Relaxed structures: VTi3Si4

One point defect at a time was put into VTi3Si4: V-on-Si antisite (site 1 of 2); Si-on-V antisite. The perfect cell has 32 atoms. Its lattice was held, and the atoms relaxed.

A neutral V-on-Si antisite (site 1 of 2) in VTi3Si4 (Pmmm), 32-atom cell, relaxed in PBEsol:
{"group": "Fmm2", "cell": {"a": 8.368, "b": 13.999, "c": 15.038}, "sites": [["Si", "4a", 0, 0, 0.0945], ["Si", "4a", 0, 0, 0.6006], ["Si", "4a", 0, 0, 0.8505], ["Si", "8c", 0, 0.2456, 0.3513], ["Si", "8c", 0, 0.2497, 0.0978], ["Si", "16e", 0.237, 0.1186, 0.3523], ["Si", "16e", 0.2471, 0.1299, 0.0966], ["Ti", "8b", 0.25, 0.25, 0.2287], ["Ti", "8c", 0, 0.1245, 0.4776], ["Ti", "8c", 0, 0.1247, 0.2223], ["Ti", "8c", 0, 0.1267, 0.7281], ["Ti", "8c", 0, 0.127, 0.9707], ["Ti", "8d", 0.2492, 0, 0.2185], ["V", "4a", 0, 0, 0.3521], ["V", "8b", 0.25, 0.25, 0.4708], ["V", "8d", 0.2495, 0, 0.9813]]}

A neutral Si-on-V antisite in VTi3Si4 (Pmmm), 32-atom cell, relaxed in PBEsol:
{"group": "Fmmm", "cell": {"a": 8.368, "b": 13.999, "c": 15.038}, "sites": [["Si", "4a", 0, 0, 0], ["Si", "16j", 0.25, 0.25, 0.1207], ["Si", "16m", 0, 0.1241, 0.377], ["Si", "16m", 0, 0.1281, 0.1234], ["Si", "16n", 0.2301, 0, 0.3733], ["Ti", "8c", 0, 0.25, 0.25], ["Ti", "8i", 0, 0, 0.2492], ["Ti", "16k", 0.25, 0.1257, 0.25], ["Ti", "16o", 0.2334, 0.1214, 0], ["V", "4b", 0, 0, 0.5], ["V", "8h", 0, 0.239, 0.5]]}
